Relaxed structures: CuO

In CuO, a fraction x of the Cu atoms was replaced by Mn. Every composition used one cell of 8 atoms with 4 of these sites, and the atoms and the lattice relaxed.

MnCu3O4 (Fmmm), spin-polarized, relaxed in PBEsol (doubtful):
{"group": "Fmmm", "cell": {"a": 5.701, "b": 5.874, "c": 10.349}, "sites": [["Cu", "4a", 0, 0, 0], ["Cu", "8f", 0.25, 0.25, 0.25], ["Mn", "4b", 0, 0, 0.5], ["O", "16n", 0.2416, 0, 0.3761]]}

MnCu3O4 (Fmmm), spin-polarized, relaxed in HSE06 (doubtful):
{"group": "Fmmm", "cell": {"a": 5.704, "b": 6.078, "c": 10.429}, "sites": [["Cu", "4b", 0, 0, 0.5], ["Cu", "8f", 0.25, 0.25, 0.25], ["Mn", "4a", 0, 0, 0], ["O", "16n", 0.244, 0, 0.1228]]}

MnCuO2 (I4122), spin-polarized, unstable to distortion according to a learned potential, relaxed in PBEsol:
{"group": "I4_122", "cell": {"a": 4.123, "c": 10.299}, "sites": [["Cu", "4a", 0, 0, 0], ["Mn", "4b", 0, 0, 0.5], ["O", "8f", 0.2235, 0.75, 0.625]]}

MnCuO2 (I4122), spin-polarized, unstable to distortion according to a learned potential, relaxed in HSE06:
{"group": "I4_122", "cell": {"a": 4.247, "c": 10.366}, "sites": [["Cu", "4a", 0, 0, 0], ["Mn", "4b", 0, 0, 0.5], ["O", "8f", 0.2045, 0.75, 0.625]]}

Mn3CuO4 (Fmmm), spin-polarized, unstable to distortion according to a learned potential, relaxed in PBEsol:
{"group": "Fmmm", "cell": {"a": 5.689, "b": 6.065, "c": 10.134}, "sites": [["Cu", "4a", 0, 0, 0], ["Mn", "4b", 0, 0, 0.5], ["Mn", "8f", 0.25, 0.25, 0.25], ["O", "16m", 0, 0.2349, 0.3742]]}

Mn3CuO4 (Fmmm), spin-polarized, unstable to distortion according to a learned potential, relaxed in HSE06:
{"group": "Fmmm", "cell": {"a": 5.721, "b": 6.183, "c": 10.24}, "sites": [["Cu", "4a", 0, 0, 0], ["Mn", "4b", 0, 0, 0.5], ["Mn", "8f", 0.25, 0.25, 0.25], ["O", "16m", 0, 0.2273, 0.3716]]}

MnO (P42/mmc), spin-polarized, relaxed in r2SCAN:
{"group": "P4_2/mmc", "cell": {"a": 3.0, "c": 5.193}, "sites": [["Mn", "2c", 0, 0.5, 0], ["O", "2e", 0, 0, 0.25]]}

MnO (P42/mmc), spin-polarized, relaxed in HSE06 (doubtful):
{"group": "P4_2/mmc", "cell": {"a": 3.122, "c": 5.527}, "sites": [["Mn", "2c", 0, 0.5, 0], ["O", "2e", 0, 0, 0.25]]}
